Relaxed structures: Ba3MgAg2

Films of Ba3MgAg2 with (110) faces were cut to different thicknesses. Each has the bulk's composition, and bare surfaces. Indices refer to the conventional cell of the ordered crystal (P4/mmm). The in-plane lattice was held at the bulk's, and all atoms relaxed.

Ba3MgAg2 (P4/mmm), relaxed in r2SCAN:
{"group": "P4/mmm", "cell": {"a": 4.127, "c": 12.897}, "sites": [["Ag", "2h", 0.5, 0.5, 0.1596], ["Ba", "1a", 0, 0, 0], ["Ba", "2g", 0, 0, 0.3132], ["Mg", "1d", 0.5, 0.5, 0.5]]}

Ba3MgAg2 (P4/mmm), relaxed in PBEsol:
{"group": "P4/mmm", "cell": {"a": 4.045, "c": 12.596}, "sites": [["Ag", "2h", 0.5, 0.5, 0.1598], ["Ba", "1a", 0, 0, 0], ["Ba", "2g", 0, 0, 0.3118], ["Mg", "1d", 0.5, 0.5, 0.5]]}

The (110) surface of Ba3MgAg2 (P4/mmm), 5.7 Å film, relaxed in r2SCAN:
12
Lattice="12.9121 0 0 0 5.8341 0 0 0 15.8556" pbc="T T F"
Ba 4.082 2.917 6.251
Ba 8.83 2.917 6.251
Ba 0 2.917 6.41
Ag 2.153 0 6.971
Mg 6.456 0 7.007
Ag 10.759 0 6.971
Mg 6.456 2.917 8.849
Ag 2.153 2.917 8.884
Ag 10.759 2.917 8.884
Ba 0 0 9.446
Ba 4.082 0 9.604
Ba 8.83 0 9.604

The (110) surface of Ba3MgAg2 (P4/mmm), 5.7 Å film, relaxed in PBEsol:
12
Lattice="12.5987 0 0 0 5.7216 0 0 0 15.8556" pbc="T T F"
Ba 3.984 2.861 6.269
Ba 8.615 2.861 6.269
Ba 0 2.861 6.427
Ag 2.12 0 6.994
Mg 6.299 0 7.013
Ag 10.479 0 6.994
Mg 6.299 2.861 8.842
Ag 2.12 2.861 8.861
Ag 10.479 2.861 8.861
Ba 0 0 9.429
Ba 3.984 0 9.586
Ba 8.615 0 9.586

The (110) surface of Ba3MgAg2 (P4/mmm), 8.6 Å film, relaxed in r2SCAN:
18
Lattice="12.9121 0 0 0 5.8341 0 0 0 18.7113" pbc="T T F"
Ba 4.103 2.917 6.35
Ba 8.809 2.917 6.35
Ba 0 2.917 6.495
Ag 2.065 0 6.648
Ag 10.848 0 6.648
Mg 6.456 0 6.791
Ba 0 0 9.356
Ba 3.976 0 9.356
Ba 8.936 0 9.356
Ag 2.115 2.917 9.356
Mg 6.456 2.917 9.356
Ag 10.797 2.917 9.356
Mg 6.456 0 11.92
Ag 2.065 0 12.063
Ag 10.848 0 12.063
Ba 0 2.917 12.216
Ba 4.103 2.917 12.362
Ba 8.809 2.917 12.362

The (110) surface of Ba3MgAg2 (P4/mmm), 8.6 Å film, relaxed in PBEsol:
18
Lattice="12.5987 0 0 0 5.7216 0 0 0 18.7113" pbc="T T F"
Ba 3.99 2.861 6.383
Ba 8.609 2.861 6.383
Ba 0 2.861 6.54
Ag 2.023 0 6.698
Ag 10.576 0 6.698
Mg 6.299 0 6.811
Ba 0 0 9.356
Ba 3.892 0 9.356
Ba 8.707 0 9.356
Ag 2.083 2.861 9.356
Mg 6.299 2.861 9.356
Ag 10.516 2.861 9.356
Mg 6.299 0 11.9
Ag 2.023 0 12.013
Ag 10.576 0 12.013
Ba 0 2.861 12.171
Ba 3.99 2.861 12.328
Ba 8.609 2.861 12.328

The (110) surface of Ba3MgAg2 (P4/mmm), 11.4 Å film, relaxed in r2SCAN:
24
Lattice="12.9121 0 0 0 5.8341 0 0 0 21.5669" pbc="T T F"
Ba 4.09 2.917 6.217
Ba 8.822 2.917 6.217
Ba 0 2.917 6.402
Ag 2.074 0 6.765
Mg 6.456 0 6.793
Ag 10.838 0 6.765
Ag 2.131 2.917 9.046
Mg 6.456 2.917 8.968
Ag 10.781 2.917 9.046
Ba 0 0 9.416
Ba 4.029 0 9.422
Ba 8.883 0 9.422
Ba 4.029 2.917 12.145
Ba 8.883 2.917 12.145
Ba 0 2.917 12.151
Ag 2.131 0 12.521
Ag 10.781 0 12.521
Mg 6.456 0 12.599
Ag 2.074 2.917 14.802
Mg 6.456 2.917 14.774
Ag 10.838 2.917 14.802
Ba 0 0 15.165
Ba 4.09 0 15.35
Ba 8.822 0 15.35

The (110) surface of Ba3MgAg2 (P4/mmm), 11.4 Å film, relaxed in PBEsol:
24
Lattice="12.5987 0 0 0 5.7216 0 0 0 21.5669" pbc="T T F"
Ba 3.987 2.861 6.291
Ba 8.612 2.861 6.291
Ba 0 2.861 6.434
Ag 2.032 0 6.852
Mg 6.299 0 6.882
Ag 10.567 0 6.852
Ag 2.075 2.861 9.04
Mg 6.299 2.861 9.042
Ag 10.524 2.861 9.04
Ba 0 0 9.451
Ba 3.914 0 9.465
Ba 8.685 0 9.465
Ba 0 2.861 12.116
Ba 3.914 2.861 12.102
Ba 8.685 2.861 12.102
Ag 2.075 0 12.527
Mg 6.299 0 12.525
Ag 10.524 0 12.527
Ag 2.032 2.861 14.715
Mg 6.299 2.861 14.685
Ag 10.567 2.861 14.715
Ba 0 0 15.132
Ba 3.987 0 15.276
Ba 8.612 0 15.276
